SnTi5N8 (R-3m)

This crystal was built from SnGe5N8 (R-3m; itself made from Ge3N4 by substitution) by replacing Ge by Ti.

How was it computed?
Structure relaxed by PBE in the program VASP. Also run on that structure: GLLB-SC (GPAW). Relaxed separately: the machine-learned potential MACE-MPA-0.

Computing times, on virtual CPUs of a shared server
Method | k-points | One run
PBE (VASP) | 5×5×5 | not given
GLLB-SC (GPAW) | 5×5×5 | 5.4 min on 4 CPUs
MACE-MPA-0 | n/a | under 1 s on 1 CPU
One run is the wall time to compute the 14-atom cell from scratch, at fixed geometry with those k-points, plus any analysis of its bands, orbitals and charges, which differs between methods.

A machine-learned potential finds that this structure, once disturbed, distorts and gains at least 11 meV per atom.

Where are the atoms?
The crystal is trigonal (R-3m). Its primitive cell in fractional coordinates:
a, b, c = 6.122, 6.122, 6.122 Å; α, β, γ = 59.57°, 59.57°, 59.57°
N 0.2488 0.2488 0.7327
N 0.2673 0.7512 0.7512
N 0.7443 0.7443 0.7443
N 0.7512 0.2673 0.7512
N 0.2557 0.2557 0.2557
N 0.2488 0.7327 0.2488
N 0.7512 0.7512 0.2673
N 0.7327 0.2488 0.2488
Ti 0.5 0 0.5
Ti 0 0.5 0.5
Ti 0.5 0.5 0
Ti 0.8754 0.8754 0.8754
Ti 0.1246 0.1246 0.1246
Sn 0.5 0.5 0.5

Sn has 6 N at 2.17 Å.

What does the calculation predict?
Band gap (eV): PBE gives 0.75, GLLB-SC gives 1.99
Formation energy (eV/atom): PBE gives −1.003, MACE-MPA-0 gives −1.055
Volume per atom (Å³): PBE gives 11.48, MACE-MPA-0 gives 11.30
Bulk modulus (GPa): MACE-MPA-0 gives 210
Harmonic-mean electron mass (m_e): PBE gives 0.485
Harmonic-mean hole mass (m_e): PBE gives 0.59

In PBE the gap is indirect; the valence edge is mainly N p; the conduction edge is mainly Ti d.

What is known of its stability?
At 0 K, MACE-MPA-0 finds it unstable, with imaginary vibration at the zone centre (down to 103i cm⁻¹).